Crystal record: YbPd4Pt (Cmmm)

This crystal was derived from LuNi5 (P6/mmm) by replacing Ni by Pt, then replacing Lu by Yb, then replacing 80% of the Pt by Pd in an ordered pattern.

How was it computed?
VASP relaxed the cell in r2SCAN, with PBE PAW potentials (Pd, Yb_2, Pt), a 450 eV cutoff, Gaussian smearing of 0.1 eV. A copy was also relaxed with PBEsol (VASP).

Computing times, on virtual CPUs of a shared Intel Xeon server
Method | k-points | One run
r2SCAN (VASP) | 9×9×9 | 2.8 min on 2 CPUs
PBEsol (VASP) | 9×9×9 | 2.2 min on 1 CPU
LAK (VASP) | 9×9×9 | 2.8 min on 4 CPUs
One run is the wall time to compute the 6-atom cell from scratch, at fixed geometry with those k-points, plus any analysis of its bands, orbitals and charges, which differs between methods.

A machine-learned potential finds that this structure, once disturbed, distorts and gains at least 93 meV per atom. r2SCAN: The 4f electrons are frozen in the core as in Yb2+, so there are no 4f levels or moments. PBEsol: The 4f electrons are frozen in the core as in Yb2+, so there are no 4f levels or moments. r2SCAN (VASP): With the Yb_2 pseudopotential, volumes can be far from those in all-electron runs with the same functional: YbO's is 5% smaller and YbF2's over 10% smaller, while YbS's is 4% larger. PBEsol (VASP): With the Yb_2 pseudopotential, volumes can be far from those in all-electron runs with the same functional: YbO's is 5% smaller and YbF2's over 10% smaller, while YbS's is 4% larger. The density of states is a broadened average over interpolated bands, and can be 20% or more from the value at the Fermi level itself.

Where are the atoms?
The crystal is orthorhombic (Cmmm). Its primitive cell in fractional coordinates:
a, b, c = 5.262, 5.262, 4.43 Å; α, β, γ = 90°, 90°, 120.24°
Pd 0 0.5 0.5
Pd 0.3359 0.6641 0
Pd 0.6641 0.3359 0
Pd 0.5 0 0.5
Pt 0.5 0.5 0.5
Yb 0 0 0

What is known of its stability?
At 0 K, the machine-learned potential SevenNet-0 finds it unstable, with imaginary vibration in a supercell of 48 atoms (down to 27i cm⁻¹).

What does the calculation predict?
Method | Formation energy (eV/atom) | Volume per atom (Å³) | Density of states within 0.4 eV of E_F (states/eV per atom)
r2SCAN | −0.538 | 17.66 | 0.75
PBEsol | −0.472 | 17.22 | 0.77

It has no band gap in r2SCAN, and the states at the Fermi level are mainly Pd d. In ABINIT, PBEsol gives a formation energy of −0.405 eV/atom (while in VASP it gives −0.472 eV/atom) and a density of states within 0.4 eV of E_F of 3.50 states/eV per atom (while in VASP it gives 0.77 states/eV per atom). All-electron PBEsol in the program FLEUR disagrees on the density of states within 0.4 eV of E_F, giving 2.97 states/eV per atom.